HfPd2Te4Se2 (P3m1)

This crystal was modelled from TiPd2Te4Se2 (P3m1; itself made from PdTe2 by substitution) by replacing Ti by Hf.

We optimised the atoms and lattice with plane-wave PBE+D3(BJ) in VASP, keeping the symmetry.

Computing times, on virtual CPUs of a shared server
Method | k-points | One run
PBE+D3(BJ) (VASP) | 9×9×2 | 4.4 min on 1 CPU
r2SCAN+rVV10 (VASP) | 9×9×2 | 6.8 min on 4 CPUs
HSE06 (VASP) | 5×5×1 | 9.9 min on 4 CPUs
One run is the wall time to compute the 9-atom cell from scratch, at fixed geometry with those k-points, plus any analysis of its bands, orbitals and charges, which differs between methods.

The density of states is a broadened average over interpolated bands, and can be 20% or more from the value at the Fermi level itself.

The crystal is trigonal (P3m1). Its primitive cell in extended XYZ format, in Å:
9
Lattice="1.9471 -3.3725 0 -3.8943 0 0 0 0 -16.3698" pbc="T T T"
Hf 0 0 -11.002
Se -1.947 -1.124 -15.335
Se -1.947 -1.124 -3.805
Pd 0 0 -0.197
Pd 0 0 -5.071
Te 0 -2.248 -12.785
Te -1.947 -1.124 -9.208
Te 0 -2.248 -6.479
Te 0 -2.248 -1.597

Property | PBE+D3(BJ)
Formation energy (eV/atom) | −0.460
Volume per atom (Å³) | 23.89
Density of states at E_F (states/eV per atom) | 0.48

It has no band gap in PBE+D3(BJ).